Relaxed structures: Rh3Cu3Al2

Hydrostatic pressure was applied to Rh3Cu3Al2. The atoms and the lattice relaxed at each pressure.

Rh3Cu3Al2 (R-3m), unstable to distortion according to a learned potential, relaxed in PBE (VASP):
{"group": "R-3m", "cell": {"a": 4.256, "c": 20.872}, "sites": [["Al", "6c", 0, 0, 0.257], ["Cu", "3b", 0, 0, 0.5], ["Cu", "6c", 0, 0, 0.1264], ["Rh", "3a", 0, 0, 0], ["Rh", "6c", 0, 0, 0.3822]]}

Rh3Cu3Al2 (R-3m), at 2 GPa, relaxed in PBE (VASP):
{"group": "R-3m", "cell": {"a": 4.243, "c": 20.714}, "sites": [["Al", "6c", 0, 0, 0.2558], ["Cu", "3b", 0, 0, 0.5], ["Cu", "6c", 0, 0, 0.1268], ["Rh", "3a", 0, 0, 0], ["Rh", "6c", 0, 0, 0.3812]]}

Rh3Cu3Al2 (R-3m), at 4 GPa, relaxed in PBE (VASP):
{"group": "R-3m", "cell": {"a": 4.229, "c": 20.591}, "sites": [["Al", "6c", 0, 0, 0.2549], ["Cu", "3b", 0, 0, 0.5], ["Cu", "6c", 0, 0, 0.127], ["Rh", "3a", 0, 0, 0], ["Rh", "6c", 0, 0, 0.3805]]}

Rh3Cu3Al2 (R-3m), at 8 GPa, relaxed in PBE (VASP):
{"group": "R-3m", "cell": {"a": 4.203, "c": 20.393}, "sites": [["Al", "6c", 0, 0, 0.2537], ["Cu", "3b", 0, 0, 0.5], ["Cu", "6c", 0, 0, 0.1273], ["Rh", "3a", 0, 0, 0], ["Rh", "6c", 0, 0, 0.3795]]}
